Relaxed structures: CdHgI4

In CdHgI4, every I atom was replaced by Cl or Br. Each began in the structure of CdHgI4, and the atoms and the lattice relaxed within its symmetry.

CdHgI4 (P-4m2), relaxed in PBEsol+D3(BJ) (GPAW):
{"group": "P-4m2", "cell": {"a": 4.316, "c": 11.95}, "sites": [["Cd", "1d", 0, 0, 0.5], ["Hg", "1b", 0.5, 0.5, 0], ["I", "2g", 0, 0.5, 0.3547], ["I", "2g", 0, 0.5, 0.8513]]}

CdHgI4 (P-4m2), relaxed in r2SCAN+rVV10 (VASP):
{"group": "P-4m2", "cell": {"a": 4.403, "c": 12.616}, "sites": [["Cd", "1d", 0, 0, 0.5], ["Hg", "1b", 0.5, 0.5, 0], ["I", "2g", 0, 0.5, 0.3615], ["I", "2g", 0, 0.5, 0.8595]]}

CdHgI4 (P-4m2), relaxed in vdW-DF (SIESTA):
{"group": "P-4m2", "cell": {"a": 4.56, "c": 13.442}, "sites": [["Cd", "1d", 0, 0, 0.5], ["Hg", "1b", 0.5, 0.5, 0], ["I", "2g", 0, 0.5, 0.3651], ["I", "2g", 0, 0.5, 0.8626]]}

CdHgBr4 (P-4m2), relaxed in PBEsol+D3(BJ) (GPAW):
{"group": "P-4m2", "cell": {"a": 4.108, "c": 10.848}, "sites": [["Br", "2g", 0, 0.5, 0.3548], ["Br", "2g", 0, 0.5, 0.849], ["Cd", "1d", 0, 0, 0.5], ["Hg", "1b", 0.5, 0.5, 0]]}

CdHgBr4 (P-4m2), relaxed in r2SCAN+rVV10 (VASP):
{"group": "P-4m2", "cell": {"a": 4.173, "c": 11.26}, "sites": [["Br", "2g", 0, 0.5, 0.3592], ["Br", "2g", 0, 0.5, 0.8548], ["Cd", "1d", 0, 0, 0.5], ["Hg", "1b", 0.5, 0.5, 0]]}

CdHgBr4 (P-4m2), relaxed in vdW-DF (SIESTA):
{"group": "P-4m2", "cell": {"a": 4.304, "c": 12.174}, "sites": [["Br", "2g", 0, 0.5, 0.3643], ["Br", "2g", 0, 0.5, 0.8593], ["Cd", "1d", 0, 0, 0.5], ["Hg", "1b", 0.5, 0.5, 0]]}
